Cd2Ge2S3Te (Pmmm)

Cd2Ge2S3Te was modelled from Pb2Sn2S3Te (Pmmm; itself made from PbSnSeTe by substitution) by replacing Pb by Cd, then replacing Sn by Ge.

Method
The geometry is from r2SCAN (VASP, 500 eV cutoff) under symmetry constraints. Values from PBEsol (VASP) and the machine-learned potential SevenNet-l3i5 follow a separate relaxation.

Computing times, on virtual CPUs of a shared AMD EPYC server
Method | k-points | One run
r2SCAN (VASP) | 9×6×4 | not given
r2SCAN (GPAW) | 9×6×4 | 3.6 min on 8 CPUs
PBEsol (VASP) | 9×6×4 | not given
LAK (VASP) | 9×6×4 | not given
SevenNet-l3i5 | n/a | under 1 s on 1 CPU
One run is the wall time to compute the 8-atom cell from scratch, at fixed geometry with those k-points, plus any analysis of its bands, orbitals and charges, which differs between methods.

A machine-learned potential finds that this structure, once disturbed, distorts and gains at least 75 meV per atom. The formation energy's elemental references include the S8 molecule. The density of states is a broadened average over interpolated bands, and can be 20% or more from the value at the Fermi level itself.

Structure
The crystal is orthorhombic (Pmmm). Its primitive cell in POSCAR format:
Cd2Ge2S3Te
1.0
3.9482 0 0
0 5.6455 0
0 0 7.9115
S Ge Te Cd
3 2 1 2
Direct
0 0.5 0.7545
0.5 0 0
0 0.5 0.2455
0.5 0.5 0
0.5 0.5 0.5
0.5 0 0.5
0 0 0.7723
0 0 0.2277

Stability
At 0 K, SevenNet-l3i5 finds it unstable, with imaginary vibration at the zone centre (down to 160i cm⁻¹).

Properties
Method | Formation energy (eV/atom) | Volume per atom (Å³) | Density of states at E_F (states/eV per atom)
r2SCAN | −0.298 | 22.04 | 0.10
PBEsol | −0.282 | 21.31 | 0.12
SevenNet-l3i5 | −0.263 | 22.39 | n/a

It has no band gap in r2SCAN.